Relaxed structures: Ge7C

One point defect at a time was put into Ge7C: C vacancy; Ge vacancy (site 1 of 5); C interstitial. The perfect cell has 32 atoms. Its lattice was held, and the atoms relaxed.

A neutral C vacancy in Ge7C (C2/m), 32-atom cell, relaxed in PBEsol (GPAW):
31
Lattice="0 -7.642 0 -0.0475 3.821 -6.6252 12.5468 0 0.0904" pbc="T T T"
Ge 6.785 -1.956 -5.407
Ge 9.215 -1.951 -5.402
Ge 2.77 -1.85 -5.435
Ge 2.77 1.85 -5.435
Ge 6.785 1.956 -5.407
Ge 9.215 1.951 -5.402
Ge 0.274 -1.674 -5.299
Ge 0.274 1.674 -5.299
Ge 3.53 -3.821 -4.28
Ge 3.716 0 -4.25
Ge 10.095 0 -4.268
C 12.159 0 -4.219
Ge 6.004 -3.821 -4.058
Ge 6.13 0 -4.092
Ge 9.693 -3.821 -3.889
Ge 12.2 -3.821 -3.912
Ge 0.232 0 -2.369
C 6.819 0 -2.163
C 0.418 -3.821 -2.105
Ge 2.469 -3.821 -2.111
Ge 7.771 -3.821 -2.061
Ge 2.665 0 -2.12
Ge 8.888 0 -2.101
Ge 6.183 -5.896 -1.23
Ge 9.668 -5.492 -1.161
Ge 9.668 -2.15 -1.161
Ge 6.183 -1.746 -1.23
Ge 3.641 -5.711 -1.083
Ge 12.169 -5.465 -1.077
Ge 12.169 -2.177 -1.077
Ge 3.641 -1.931 -1.083

A neutral Ge vacancy (site 1 of 5) in Ge7C (C2/m), 32-atom cell, relaxed in PBEsol (GPAW) (doubtful: the result may have an error that comes from the set-up or the analysis):
31
Lattice="0 -7.642 0 -0.0475 3.821 -6.6252 12.5468 0 0.0904" pbc="T T T"
Ge 9.118 2.019 -5.551
Ge 6.589 -2.131 -5.352
Ge 9.065 -1.981 -5.437
Ge 2.787 -1.864 -5.42
Ge 0.294 -1.667 -5.377
Ge 0.111 1.631 -5.446
Ge 2.616 1.837 -5.397
Ge 6.614 2.158 -5.377
Ge 3.774 -3.858 -4.401
C 5.873 -3.808 -4.387
Ge 9.924 0.027 -4.401
C 11.986 -0.023 -4.301
Ge 9.925 -3.837 -4.184
Ge 3.582 0.011 -4.182
Ge 12.327 -3.819 -4.056
Ge 6.016 0.018 -4.09
C 0.628 -4.243 -2.456
Ge 6.522 -3.766 -2.425
Ge 2.561 -4.018 -2.252
Ge 12.39 -0.078 -2.316
C 6.696 0.016 -2.167
Ge 8.769 0.121 -2.178
Ge 2.31 -0.203 -2.138
Ge 8.957 -3.426 -2.043
Ge 5.941 -5.97 -1.205
Ge 12.19 -5.452 -1.159
Ge 5.888 -1.647 -1.2
Ge 3.447 -5.95 -1.102
Ge 9.703 -5.508 -1.125
Ge 3.422 -2.026 -1.064
Ge 10.307 -1.544 -1.126

A neutral C interstitial in Ge7C (C2/m), 32-atom cell, relaxed in PBEsol (GPAW):
33
Lattice="0 -7.642 0 -0.0475 3.821 -6.6252 12.5468 0 0.0904" pbc="T T T"
Ge 8.971 -2.324 -5.585
Ge 0.188 -1.787 -5.546
Ge 2.986 1.982 -5.479
Ge 2.684 -1.768 -5.377
Ge 8.991 1.754 -5.393
Ge 0.581 1.901 -5.447
Ge 6.564 -2.148 -5.344
Ge 6.552 2.194 -5.315
C 11.588 -0.435 -4.575
Ge 3.747 -3.711 -4.357
Ge 9.651 -0.384 -4.426
Ge 10.003 -4.044 -4.285
C 5.809 -3.761 -4.346
Ge 3.681 0.075 -4.262
Ge 12.37 -3.795 -4.074
Ge 6.078 0.02 -4.089
C 12.458 0.508 -4.12
Ge 6.499 -3.771 -2.429
Ge 0.346 0.196 -2.316
C 0.457 -3.694 -2.239
Ge 2.536 -3.748 -2.213
Ge 8.877 -3.747 -2.227
Ge 8.753 -0.016 -2.183
C 6.685 0.045 -2.134
Ge 2.702 0.148 -2.119
Ge 5.957 -5.902 -1.176
Ge 9.76 -5.689 -1.192
Ge 12.207 -5.348 -1.213
Ge 12.252 -2.027 -1.156
Ge 3.552 -1.83 -1.157
Ge 5.983 -1.641 -1.186
Ge 3.522 -5.592 -1.006
Ge 9.784 -1.899 -1.037
